NbPt2SeS2Te3 (Cm)

This crystal was built from VPt2Se3Te3 (Cm; itself made from PtSe2 by substitution) by replacing V by Nb, then replacing 66.7% of the Se by S in an ordered pattern.

Method
r2SCAN+rVV10: meta-GGA DFT (VASP), gave the structure
HSE06: hybrid DFT (VASP), at the r2SCAN+rVV10 geometry
rev-vdW-DF2: plane-wave DFT (VASP), relaxed for itself
HLE17: meta-GGA DFT (VASP), at the r2SCAN+rVV10 geometry

Computing times, on virtual CPUs of a shared Intel Xeon server
Method | k-points | One run
r2SCAN+rVV10 (VASP) | 8×5×8 | 3.7 min on 16 CPUs
rev-vdW-DF2 (VASP) | 8×5×8 | 2.8 min on 6 CPUs
HLE17 (VASP) | 8×5×8 | 7.4 min on 4 CPUs
HSE06 (VASP) | 8×6×8 | 75 min on 16 CPUs
One run is the wall time to compute the 9-atom cell from scratch, at fixed geometry with those k-points, plus any analysis of its bands, orbitals and charges, which differs between methods. HSE06 (VASP) takes its exact exchange from every second k-point along each axis.

The formation energy's elemental references include the S8 molecule. HSE06 tends to make a metal's bands too wide and its moments too large, so a GGA is often nearer to measurement. HLE17 is the meta-GGA TPSS with its exchange raised by a quarter and its correlation halved, for band gaps. The density of states is a broadened average over interpolated bands, and can be 20% or more from the value at the Fermi level itself. The k-mesh alone can make changes of about 3% in the density of states, so its trend here is hardly resolved.

Structure
The crystal is monoclinic (Cm). Its primitive cell in extended XYZ format, in Å:
9
Lattice="0 3.6957 0 0.1295 0 6.367 9.3828 -1.8479 0.1853" pbc="T T T"
Nb 8.885 1.848 0.239
S 8.295 0 1.74
S 4.497 0 5.281
Se 5.333 1.848 1.541
Te 1.229 1.848 4.908
Te 7.29 1.848 4.59
Te 2.046 0 1.499
Pt 6.461 0 0.15
Pt 3.266 1.848 0.079

Stability
Its r2SCAN+rVV10 energy of mixing from NbPt2Se3Te3 and NbPt2S3Te3 in the Cm structure is −9 meV/atom.

Properties
Property | Method and value
Formation energy (eV/atom) | r2SCAN+rVV10 gives −0.462, rev-vdW-DF2 gives −0.403
Volume per atom (Å³) | r2SCAN+rVV10 gives 24.52, rev-vdW-DF2 gives 24.05
Density of states within 0.4 eV of E_F (states/eV per atom) | r2SCAN+rVV10 gives 0.50, HSE06 gives 0.36, rev-vdW-DF2 gives 0.53, HLE17 gives 0.59

It has no band gap in r2SCAN+rVV10. It has none in HSE06 either.